Relaxed structures: Nb2Mo2CN3

In Nb2Mo2CN3, every N atom was replaced by O, P or As. Each began in the structure of Nb2Mo2CN3, and the atoms and the lattice relaxed within its symmetry.

Nb2Mo2CO3 (P3m1), held on the lattice of Nb2Mo2CN3, relaxed in PBEsol (GPAW):
{"group": "P3m1", "cell": {"a": 2.879, "c": 11.443}, "sites": [["C", "1a", 0, 0, 0.1316], ["Mo", "1b", "1/3", "2/3", 0.2434], ["Mo", "1b", "1/3", "2/3", 0.7501], ["Nb", "1b", "1/3", "2/3", 0.0054], ["Nb", "1b", "1/3", "2/3", 0.4979], ["O", "1a", 0, 0, 0.3726], ["O", "1c", "2/3", "1/3", 0.6224], ["O", "1c", "2/3", "1/3", 0.8766]]}
